Relaxed structures: TiSiC2

Films of TiSiC2 with (11-20) faces were cut to different thicknesses. Each has the bulk's composition, and bare surfaces. Indices refer to the conventional cell of the ordered crystal (P3m1). The in-plane lattice was held at the bulk's, and all atoms relaxed.

The (11-20) surface of TiSiC2 (P3m1), 4.9 Å film, relaxed in PBE (VASP):
12
Lattice="5.1576 0 0 0 5.6276 0 0 0 16.249" pbc="T T F"
Ti 5.099 0.915 6.436
C 4.462 4.658 6.391
C 1.898 0.853 6.643
Si 2.724 4.876 6.793
Si 2.556 1.839 8.125
C 4.464 1.846 8.125
C 2.067 3.694 8.125
Ti 5.096 3.784 8.125
Si 2.724 4.876 9.456
C 1.898 0.853 9.606
Ti 5.099 0.915 9.813
C 4.462 4.658 9.858

The (11-20) surface of TiSiC2 (P3m1), 6.5 Å film, relaxed in PBE (VASP):
16
Lattice="5.1576 0 0 0 5.6276 0 0 0 17.8735" pbc="T T F"
Ti 5.1 0.915 6.41
C 4.452 4.676 6.391
C 1.876 0.829 6.714
Si 2.73 4.873 6.865
Si 2.573 1.864 8.096
C 4.468 1.862 8.05
C 2.067 3.712 8.142
Ti 5.101 3.779 8.075
C 2.067 0.898 9.732
Ti 5.101 0.965 9.798
Si 2.573 4.678 9.777
C 4.468 4.676 9.823
Si 2.73 2.06 11.009
C 1.876 3.643 11.159
C 4.452 1.862 11.482
Ti 5.1 3.729 11.464

The (11-20) surface of TiSiC2 (P3m1), 8.1 Å film, relaxed in PBE (VASP):
20
Lattice="5.1576 0 0 0 5.6276 0 0 0 19.498" pbc="T T F"
Ti 5.098 0.916 6.392
C 4.428 4.679 6.351
C 1.856 0.825 6.75
Si 2.722 4.875 6.873
C 4.467 1.868 8.03
Ti 5.109 3.779 8.028
Si 2.575 1.857 8.141
C 2.07 3.708 8.168
C 2.086 0.939 9.749
Ti 5.087 0.958 9.749
Si 2.596 4.694 9.749
C 4.497 4.672 9.749
C 2.07 3.708 11.33
Si 2.575 1.857 11.357
C 4.467 1.868 11.468
Ti 5.109 3.779 11.47
Si 2.722 4.875 12.625
C 1.856 0.825 12.748
Ti 5.098 0.916 13.106
C 4.428 4.679 13.147

The (11-20) surface of TiSiC2 (P3m1), 9.7 Å film, relaxed in PBE (VASP):
24
Lattice="5.1576 0 0 0 5.6276 0 0 0 21.1225" pbc="T T F"
C 4.413 4.686 6.338
Ti 5.092 0.918 6.383
C 1.835 0.813 6.79
Si 2.715 4.869 6.889
C 4.447 1.88 8.002
Ti 5.111 3.783 8.009
Si 2.567 1.861 8.16
C 2.066 3.709 8.187
Ti 5.101 0.952 9.699
C 4.509 4.674 9.73
C 2.087 0.931 9.78
Si 2.607 4.689 9.782
Si 2.607 1.876 11.341
C 2.087 3.745 11.342
C 4.509 1.86 11.392
Ti 5.101 3.766 11.424
C 2.066 0.895 12.935
Si 2.567 4.675 12.963
Ti 5.111 0.97 13.114
C 4.447 4.694 13.121
Si 2.715 2.056 14.233
C 1.835 3.627 14.332
Ti 5.092 3.731 14.74
C 4.413 1.872 14.784
